Relaxed structures: Zr4GaB

Hydrostatic pressure was applied to Zr4GaB. The atoms and the lattice relaxed at each pressure.

Zr4GaB (P4/mcc), relaxed in optPBE-vdW (VASP):
{"group": "P4/mcc", "cell": {"a": 6.409, "c": 5.432}, "sites": [["B", "2c", 0.5, 0.5, 0.25], ["Ga", "2a", 0, 0, 0.25], ["Zr", "8m", 0.1787, 0.3572, 0]]}

Zr4GaB (P4/mcc), at 2.5 GPa, relaxed in r2SCAN (VASP):
{"group": "P4/mcc", "cell": {"a": 6.36, "c": 5.364}, "sites": [["B", "2c", 0.5, 0.5, 0.25], ["Ga", "2a", 0, 0, 0.25], ["Zr", "8m", 0.1765, 0.3559, 0]]}

Zr4GaB (P4/mcc), at 2.5 GPa, relaxed in PBEsol (GPAW):
{"group": "P4/mcc", "cell": {"a": 6.271, "c": 5.33}, "sites": [["B", "2c", 0.5, 0.5, 0.25], ["Ga", "2a", 0, 0, 0.25], ["Zr", "8m", 0.1775, 0.3581, 0]]}

Zr4GaB (P4/mcc), at 2.5 GPa, relaxed in optPBE-vdW (VASP):
{"group": "P4/mcc", "cell": {"a": 6.363, "c": 5.396}, "sites": [["B", "2c", 0.5, 0.5, 0.25], ["Ga", "2a", 0, 0, 0.25], ["Zr", "8m", 0.1779, 0.3573, 0]]}

Zr4GaB (P4/mcc), at 5 GPa, relaxed in r2SCAN (VASP):
{"group": "P4/mcc", "cell": {"a": 6.318, "c": 5.335}, "sites": [["B", "2c", 0.5, 0.5, 0.25], ["Ga", "2a", 0, 0, 0.25], ["Zr", "8m", 0.1759, 0.3562, 0]]}

Zr4GaB (P4/mcc), at 5 GPa, relaxed in PBEsol (GPAW):
{"group": "P4/mcc", "cell": {"a": 6.233, "c": 5.299}, "sites": [["B", "2c", 0.5, 0.5, 0.25], ["Ga", "2a", 0, 0, 0.25], ["Zr", "8m", 0.1767, 0.3584, 0]]}

Zr4GaB (P4/mcc), at 5 GPa, relaxed in optPBE-vdW (VASP):
{"group": "P4/mcc", "cell": {"a": 6.322, "c": 5.363}, "sites": [["B", "2c", 0.5, 0.5, 0.25], ["Ga", "2a", 0, 0, 0.25], ["Zr", "8m", 0.1772, 0.3575, 0]]}

Zr4GaB (P4/mcc), at 10 GPa, relaxed in r2SCAN (VASP):
{"group": "P4/mcc", "cell": {"a": 6.243, "c": 5.281}, "sites": [["B", "2c", 0.5, 0.5, 0.25], ["Ga", "2a", 0, 0, 0.25], ["Zr", "8m", 0.1747, 0.3568, 0]]}

Zr4GaB (P4/mcc), at 10 GPa, relaxed in PBEsol (GPAW):
{"group": "P4/mcc", "cell": {"a": 6.165, "c": 5.241}, "sites": [["B", "2c", 0.5, 0.5, 0.25], ["Ga", "2a", 0, 0, 0.25], ["Zr", "8m", 0.1755, 0.3588, 0]]}

Zr4GaB (P4/mcc), at 10 GPa, relaxed in optPBE-vdW (VASP):
{"group": "P4/mcc", "cell": {"a": 6.248, "c": 5.302}, "sites": [["B", "2c", 0.5, 0.5, 0.25], ["Ga", "2a", 0, 0, 0.25], ["Zr", "8m", 0.1759, 0.3578, 0]]}
